CrNiFe4O8 (Imm2)

The starting structure is that of MnZnFe4O8 (F-43m), with Zn replaced by Ni, and Mn replaced by Cr.

VASP relaxed the atoms and the lattice in PBE+U, with PBE PAW potentials (O, Cr_pv, Fe_pv, Ni_pv), a 520 eV cutoff, Gaussian smearing of 0.05 eV, U = 3.7 eV on Cr d, U = 5.3 eV on Fe d, U = 6.2 eV on Ni d and 5×5×5 k-points along the computed cell's own vectors. r2SCAN was run once at that geometry, with no U, from the same starting spins. Its potential for Cr has the 3p shell in the core. The spins are collinear and spin–orbit coupling is left out, so no moment has an orbital part. An atom's moment is the part within a sphere round it, so the atoms' moments needn't add up to the cell's. In a test, such moments on V to Ni lay typically 0.2 to 0.4 μB from measured ordered moments. In a test, a search of spin orders like the one below ended with antiparallel spins for three in four known antiferromagnets, and with parallel ones for seven in eight ferromagnets.

Computing times, on virtual CPUs of a shared server
Method | k-points | Work | Runs | Total CPU time
PBE+U (VASP) | 5×5×5 | 1 cell of 14 atoms, relaxed | 43 | 27 h
r2SCAN (VASP) | 5×5×5 | 1 cell of 14 atoms, fixed geometry | 1 | 92 min
A total includes any relaxation, mostly from another method's geometry, and further runs for band edges, spin states, other properties or references, whose cells and meshes can differ.

The PBE+U formation energy is against the pure elements, each relaxed by the same method but with no U on Cr, Fe or Ni. It includes the fitted corrections of Wang et al. (2021) that the Materials Project uses: −0.687 eV for each O, −1.999 eV for each Cr, −2.256 eV for each Fe and −2.541 eV for each Ni. In a test on known compounds, such values lay typically 0.05 eV per atom from measured enthalpies, and over 0.18 in one case of ten. It doesn't show whether the crystal is stable against other compounds.

Net spin moment of the 14-atom cell: PBE+U gives 14.00 μB, r2SCAN gives 14.01 μB
Formation energy: PBE+U gives −1.625 eV/atom
Volume: PBE+U gives 11.19 Å³ per atom

In PBE+U the state given has antiparallel spins that don't cancel, and a gap at the computed k-points. Its spins started with sizes of 4 μB on Cr, 5 μB on Fe and 3 μB on Ni. The crystal was first relaxed from a start with parallel spins, and two other patterns of signs were then tried at that geometry. The lower lay 107 meV per atom of Cr, Fe or Ni below the first state, so it was relaxed in its turn and was taken further. The first had parallel spins, with a net moment of 25.06 μB for this cell. An order that wasn't tried may lie lower. While the symmetry was kept, the lowest of these states had partly filled d levels and no gap. So it was relaxed again with no symmetry, which lets the d orbitals fill otherwise. That lowered it by 141 meV per atom, and gave the structure and values here. The orders weren't compared again. Any distortions of under 0.02 Å were then averaged out. The crystal started in the space group F-43m and ended in Imm2. That change may belong to this one state at 0 K, and need not be seen in a sample.

The crystal is orthorhombic (Imm2). Its 14-atom cell in extended XYZ format, in Å:
14
Lattice="-0.0232 4.0975 4.3718 4.3485 0 4.3485 4.3718 4.0975 -0.0232" pbc="T T T"
O 5.582 7.168 5.566
O 5.562 5.133 7.474
O 7.469 7.168 7.454
O 7.489 5.133 5.547
O 5.335 3.083 5.32
O 5.314 5.105 3.373
O 3.368 3.083 3.352
O 3.388 5.105 5.299
Cr -0.02 4.088 4.359
Fe 3.258 5.116 3.243
Fe 3.258 3.068 5.429
Fe 5.444 5.116 5.429
Fe 5.444 3.068 3.243
Ni 2.177 1.984 2.162

Spin moments in μB, in the same order of atoms:
PBE+U: 0.26 0.26 0.26 0.26 0.22 0.23 0.22 0.23 −3.52 4.27 4.27 4.27 4.27 −1.76
r2SCAN: 0.29 0.30 0.29 0.30 0.25 0.27 0.25 0.27 −3.24 4.07 4.06 4.07 4.06 −1.56